Relaxed structures: SnPtS2Se2

Sheets with different numbers of (100) layers were taken from layered SnPtS2Se2, stacked as in the bulk. Indices refer to the conventional cell of the ordered crystal (C2/m). Each sheet stands free in vacuum, and its atoms and in-plane lattice relaxed.

SnPtS2Se2 (C2/m), relaxed in PBE+D3(BJ) (GPAW):
{"group": "C2/m", "cell": {"a": 12.215, "b": 3.731, "c": 6.416, "beta": 119.73}, "sites": [["Pt", "2d", 0, 0.5, 0.5], ["S", "4i", 0.1248, 0.5, 0.9276], ["Se", "4i", 0.1362, 0, 0.4829], ["Sn", "2a", 0, 0, 0]]}

SnPtS2Se2 (C2/m), relaxed in vdW-DF2 (SIESTA):
{"group": "C2/m", "cell": {"a": 13.27, "b": 3.904, "c": 6.714, "beta": 118.94}, "sites": [["Pt", "2d", 0, 0.5, 0.5], ["S", "4i", 0.1193, 0.5, 0.9214], ["Se", "4i", 0.1307, 0, 0.4795], ["Sn", "2a", 0, 0, 0]]}

A sheet of SnPtS2Se2 (C2/m), 1 layer, relaxed in PBE+D3(BJ) (GPAW):
6
Lattice="6.3707 0 0 0 3.6858 0 0 0 15.8891" pbc="T T F"
Se 4.113 0 6.493
S 1.212 1.843 6.581
Sn 0 0 7.945
Pt 3.185 1.843 7.945
S 5.159 1.843 9.308
Se 2.257 0 9.396

A sheet of SnPtS2Se2 (C2/m), 1 layer, relaxed in vdW-DF2 (SIESTA):
6
Lattice="6.663 0 0 0 3.8601 0 0 0 15.8891" pbc="T T F"
Se 4.304 0 6.419
S 1.279 1.93 6.542
Sn 0 0 7.945
Pt 3.331 1.93 7.945
S 5.384 1.93 9.347
Se 2.359 0 9.47

A sheet of SnPtS2Se2 (C2/m), 2 layers, relaxed in PBE+D3(BJ) (GPAW):
12
Lattice="6.3893 0 0 0 3.7027 0 0 0 21.2068" pbc="T T F"
Se 4.139 0 6.455
S 1.248 1.851 6.547
Sn 0.018 0 7.888
Pt 3.222 1.851 7.914
S 5.206 1.851 9.246
Se 2.276 0 9.35
Se 1.104 1.851 11.856
S 4.564 0 11.961
Pt 0.159 0 13.293
Sn 3.362 1.851 13.319
S 2.133 0 14.66
Se 5.631 1.851 14.752

A sheet of SnPtS2Se2 (C2/m), 2 layers, relaxed in vdW-DF2 (SIESTA):
12
Lattice="6.6874 0 0 0 3.8791 0 0 0 21.2068" pbc="T T F"
Se 4.345 0 6.148
S 1.318 1.94 6.278
Sn 0.025 0 7.667
Pt 3.378 1.94 7.677
S 5.434 1.94 9.07
Se 2.396 0 9.193
Se 1.142 1.94 12.014
S 4.792 0 12.137
Pt 0.16 0 13.53
Sn 3.513 1.94 13.539
S 2.22 0 14.929
Se 5.88 1.94 15.059
